Ba2Sr2Pd2Au (R3m)

This crystal was derived from Ca4Pd2Au (R-3m) by replacing Ca by Sr, then replacing 50% of the Sr by Ba in an ordered pattern.

VASP relaxed the cell in r2SCAN, with PBE PAW potentials (Sr_sv, Pd, Ba_sv_GW, Au), a 520 eV cutoff, Gaussian smearing of 0.1 eV. A copy was also relaxed with PBEsol (GPAW) and the machine-learned potential PET-OMAD-S.

Computing times, on virtual CPUs of a shared AMD EPYC server
Method | k-points | One run
r2SCAN (VASP) | 9×9×9 | not given
r2SCAN (GPAW) | 9×9×9 | 37 min on 8 CPUs
PBEsol (GPAW) | 9×9×9 | 9.9 min on 8 CPUs
MS-PBEl (VASP) | 9×9×9 | not given
PET-OMAD-S | n/a | under 1 s on 1 CPU
One run is the wall time to compute the 7-atom cell from scratch, at fixed geometry with those k-points, plus any analysis of its bands, orbitals and charges, which differs between methods.

The density of states is a broadened average over interpolated bands, and can be 20% or more from the value at the Fermi level itself.

data_Ba2Sr2Pd2Au
_symmetry_space_group_name_H-M 'R3m'
_symmetry_Int_Tables_number 160
_cell_length_a 5.403
_cell_length_b 5.403
_cell_length_c 26.824
_cell_angle_alpha 90
_cell_angle_beta 90
_cell_angle_gamma 120
loop_
_atom_site_label
_atom_site_fract_x
_atom_site_fract_y
_atom_site_fract_z
Sr1 0 0 0.1237
Ba1 0 0 0.8745
Ba2 0 0 0.3757
Sr2 0 0 0.6263
Pd1 0 0 0.249
Pd2 0 0 0.7516
Au1 0 0 0.9991

At 0 K, PET-OMAD-S finds no imaginary vibration in a supercell of 28 atoms. Its r2SCAN energy of mixing from Sr4Pd2Au and Ba4Pd2Au in the R-3m structure is +26 meV/atom.

Property | Method and value
Formation energy (eV/atom) | r2SCAN gives −0.533, PBEsol gives −0.449, PET-OMAD-S gives −0.450
Volume per atom (Å³) | r2SCAN gives 32.29, PBEsol gives 31.04, PET-OMAD-S gives 30.91
Bulk modulus (GPa) | PET-OMAD-S gives 32
Density of states within 0.4 eV of E_F (states/eV per atom) | r2SCAN gives 0.60, PBEsol gives 0.61

It has no band gap in r2SCAN.